Magnetic moments of VMn5P4 (Cmc21)

The starting structure is that of Mn3As2 (Cmc21), with the Mn on one of its sites replaced by V, and As replaced by P.

Method
VASP relaxed the atoms and the lattice in PBE, with PBE PAW potentials (P, V_pv, Mn_pv), a 520 eV cutoff, Gaussian smearing of 0.1 eV and 8×8×2 k-points along the computed cell's own vectors. The spins are collinear and spin–orbit coupling is left out, so no moment has an orbital part. An atom's moment is the part within a sphere round it, so the atoms' moments needn't add up to the cell's. In a test, such moments on V to Ni lay typically 0.2 to 0.4 μB from measured ordered moments. In a test, a search of spin orders like the one below ended with antiparallel spins for three in four known antiferromagnets, and with parallel ones for seven in eight ferromagnets.

Computing times, on virtual CPUs of a shared server
Method | k-points | Work | Runs | Total CPU time
PBE (VASP) | 8×8×2 | 1 cell of 20 atoms, relaxed | 8 | 11 h
A total includes any relaxation, mostly from another method's geometry, and further runs for band edges, spin states, other properties or references, whose cells and meshes can differ.

The PBE formation energy is against the pure elements, each relaxed by the same method, and has no fitted corrections. In a test on known compounds, such values lay typically 0.05 eV per atom from measured enthalpies, and over 0.18 in one case of ten. It doesn't show whether the crystal is stable against other compounds.

Structure
The crystal is orthorhombic (Cmc21). Its 20-atom cell in JSON:
{"lattice_angstrom": [[-3.3856, 0.0, 0.0], [-1.6928, 6.2045, 0.0], [0.0, 0.0, -11.7267]], "species": ["P", "P", "P", "P", "P", "P", "P", "P", "V", "V", "Mn", "Mn", "Mn", "Mn", "Mn", "Mn", "Mn", "Mn", "Mn", "Mn"], "fractional": [[0.7315, 0.537, 0.5312], [0.2685, 0.463, 0.0312], [0.592, 0.8159, 0.2681], [0.6587, 0.6825, 0.7965], [0.408, 0.1841, 0.7681], [0.9899, 0.0201, 0.9989], [0.3413, 0.3175, 0.2965], [0.0101, 0.9799, 0.4989], [0.6317, 0.7367, 0.9909], [0.3683, 0.2633, 0.4909], [0.8269, 0.3462, 0.8814], [0.4401, 0.1198, 0.1237], [0.0307, 0.9386, 0.8113], [0.7683, 0.4634, 0.1804], [0.2317, 0.5366, 0.6804], [0.8903, 0.2195, 0.6475], [0.1731, 0.6538, 0.3814], [0.9693, 0.0614, 0.3113], [0.1097, 0.7805, 0.1475], [0.5599, 0.8802, 0.6237]]}

Spin moments in μB, in the same order of atoms:
PBE: −0.04 −0.04 −0.06 −0.08 −0.06 −0.06 −0.08 −0.06 −0.03 −0.03 2.51 1.94 1.40 2.34 2.34 −0.68 2.51 1.40 −0.68 1.94

Results
Net spin moment of the 20-atom cell: PBE gives 14.55 μB
Formation energy: PBE gives −0.518 eV/atom
Volume: PBE gives 12.32 Å³ per atom

In PBE the state given has antiparallel spins that don't cancel, and no gap or one of under 0.1 eV. Its spins started with sizes of 2.5 μB on V and 4 μB on Mn. The crystal was first relaxed from a start with parallel spins, and two other patterns of signs were then tried at that geometry. The first state is the one given. The nearest other had antiparallel spins that cancel, and lay 6 meV per atom of Mn above it. So small a difference leaves the true order open. The relaxation kept the symmetry of the atoms and their starting spins. Any distortions of under 0.02 Å were then averaged out.